Relaxed structures: InB2

In InB2, every In atom was replaced by Mg, Ti or Hf. Each began in the structure of InB2, and the atoms and the lattice relaxed within its symmetry.

InB2 (P6/mmm), unstable to distortion according to a learned potential, relaxed in r2SCAN (VASP):
{"group": "P6/mmm", "cell": {"a": 3.129, "c": 4.172}, "sites": [["B", "2d", "1/3", "2/3", 0.5], ["In", "1a", 0, 0, 0]]}

InB2 (P6/mmm), unstable to distortion according to a learned potential, relaxed in PBEsol (VASP):
{"group": "P6/mmm", "cell": {"a": 3.148, "c": 3.987}, "sites": [["B", "2d", "1/3", "2/3", 0.5], ["In", "1a", 0, 0, 0]]}

InB2 (P6/mmm), unstable to distortion according to a learned potential, relaxed in WC (GPAW):
{"group": "P6/mmm", "cell": {"a": 3.134, "c": 4.052}, "sites": [["B", "2d", "1/3", "2/3", 0.5], ["In", "1a", 0, 0, 0]]}

InB2 (P6/mmm), unstable to distortion according to a learned potential, relaxed in SCAN (GPAW):
{"group": "P6/mmm", "cell": {"a": 3.132, "c": 4.059}, "sites": [["B", "2d", "1/3", "2/3", 0.5], ["In", "1a", 0, 0, 0]]}

InB2 (P6/mmm), unstable to distortion according to a learned potential, relaxed in LDA (SIESTA):
{"group": "P6/mmm", "cell": {"a": 3.135, "c": 3.947}, "sites": [["B", "2d", "1/3", "2/3", 0.5], ["In", "1a", 0, 0, 0]]}

MgB2 (P6/mmm), relaxed in SCAN (GPAW):
{"group": "P6/mmm", "cell": {"a": 3.062, "c": 3.512}, "sites": [["B", "2d", "1/3", "2/3", 0.5], ["Mg", "1a", 0, 0, 0]]}

MgB2 (P6/mmm), relaxed in LDA (SIESTA):
{"group": "P6/mmm", "cell": {"a": 3.056, "c": 3.478}, "sites": [["B", "2d", "1/3", "2/3", 0.5], ["Mg", "1a", 0, 0, 0]]}

TiB2 (P6/mmm), relaxed in SCAN (GPAW):
{"group": "P6/mmm", "cell": {"a": 3.019, "c": 3.228}, "sites": [["B", "2d", "1/3", "2/3", 0.5], ["Ti", "1a", 0, 0, 0]]}

HfB2 (P6/mmm), relaxed in r2SCAN (VASP):
{"group": "P6/mmm", "cell": {"a": 3.134, "c": 3.477}, "sites": [["B", "2d", "1/3", "2/3", 0.5], ["Hf", "1a", 0, 0, 0]]}

HfB2 (P6/mmm), relaxed in WC (GPAW):
{"group": "P6/mmm", "cell": {"a": 3.132, "c": 3.464}, "sites": [["B", "2d", "1/3", "2/3", 0.5], ["Hf", "1a", 0, 0, 0]]}

HfB2 (P6/mmm), relaxed in SCAN (GPAW):
{"group": "P6/mmm", "cell": {"a": 3.123, "c": 3.472}, "sites": [["B", "2d", "1/3", "2/3", 0.5], ["Hf", "1a", 0, 0, 0]]}

TiB2 (P6/mmm), held on the lattice of InB2, relaxed in r2SCAN (VASP):
{"group": "P6/mmm", "cell": {"a": 3.129, "c": 4.172}, "sites": [["B", "2d", "1/3", "2/3", 0.5], ["Ti", "1a", 0, 0, 0]]}

TiB2 (P6/mmm), held on the lattice of InB2, relaxed in PBEsol (VASP):
{"group": "P6/mmm", "cell": {"a": 3.147, "c": 3.991}, "sites": [["B", "2d", "1/3", "2/3", 0.5], ["Ti", "1a", 0, 0, 0]]}

TiB2 (P6/mmm), held on the lattice of InB2, relaxed in SCAN (GPAW):
{"group": "P6/mmm", "cell": {"a": 3.132, "c": 4.059}, "sites": [["B", "2d", "1/3", "2/3", 0.5], ["Ti", "1a", 0, 0, 0]]}

TiB2 (P6/mmm), held on the lattice of InB2, relaxed in LDA (SIESTA):
{"group": "P6/mmm", "cell": {"a": 3.134, "c": 3.947}, "sites": [["B", "2d", "1/3", "2/3", 0.5], ["Ti", "1a", 0, 0, 0]]}
